Relaxed structures: LiH2N

The amount of Si in LiH2N was varied, by putting it in place of one N atom in cells of 32 and 16 atoms. In each cell the atoms and the lattice relaxed.

LiH2N (Fddd), relaxed in PBE (VASP):
{"group": "Fddd", "origin": 2, "cell": {"a": 6.822, "b": 7.327, "c": 10.533}, "sites": [["H", "32h", 0.0308, 0.3119, 0.1704], ["Li", "16g", 0.125, 0.125, 0.5067], ["N", "16f", 0.125, 0.3503, 0.625]]}

Si substituting for N in LiH2N (Fddd), 12.5% Si, spin-polarized, relaxed in PBE (VASP):
32
Lattice="-0.1266 -3.8749 -5.3091 0.1266 -3.8749 5.3091 -7.1396 0 -0.1621" pbc="T T T"
Li -3.727 -4.052 -3.987
H -6.254 -3.648 -3.551
H -1.372 -4.381 -3.104
N -5.662 -4.212 -2.93
N -1.944 -3.636 -2.684
H -5.146 -3.501 -2.396
H -2.546 -4.155 -2.025
Li -5.696 -5.836 -1.754
Li -0.161 -3.979 -1.26
Li -1.793 -2.003 -1.311
H -6.565 -1.694 -0.724
H -4.144 -2.354 -0.626
H -0.723 -6.305 -0.372
H -4.624 -4.577 -0.423
Si -3.57 -5.627 -0.081
N -3.57 -1.696 -0.081
N 0 -5.672 0
N 0 -2.335 0
H -6.417 -6.305 0.21
H -2.516 -4.577 0.261
H -2.995 -2.354 0.464
H -0.574 -1.694 0.562
Li -6.978 -3.979 1.098
Li -5.347 -2.003 1.149
Li -1.443 -5.836 1.592
H -4.594 -4.155 1.863
H -1.993 -3.501 2.234
N -5.195 -3.636 2.522
N -1.477 -4.212 2.767
H -5.768 -4.381 2.941
H -0.886 -3.648 3.389
Li -3.413 -4.052 3.825

Si substituting for N in LiH2N (Fddd), 25% Si, spin-polarized, relaxed in PBE (VASP):
16
Lattice="3.7446 -3.9908 0.1776 -3.7446 -3.9908 -0.1776 3.4644 0 -5.2331" pbc="T T T"
H 0.833 -4.924 -5.321
H 4.145 -6.476 -4.813
Li 1.937 -6.075 -3.767
Li 3.612 -4.263 -3.778
H 1.261 -3.793 -3.272
H 2.271 -0.399 -3.223
N 1.732 -7.745 -2.617
N 1.732 -4.427 -2.617
H 2.203 -3.793 -1.961
H 1.194 -0.399 -2.01
Li 1.528 -6.075 -1.466
Li -0.147 -4.263 -1.455
H -0.681 -6.476 -0.42
N 0 -5.826 0
Si 0 -1.978 0
H 2.631 -4.924 0.088
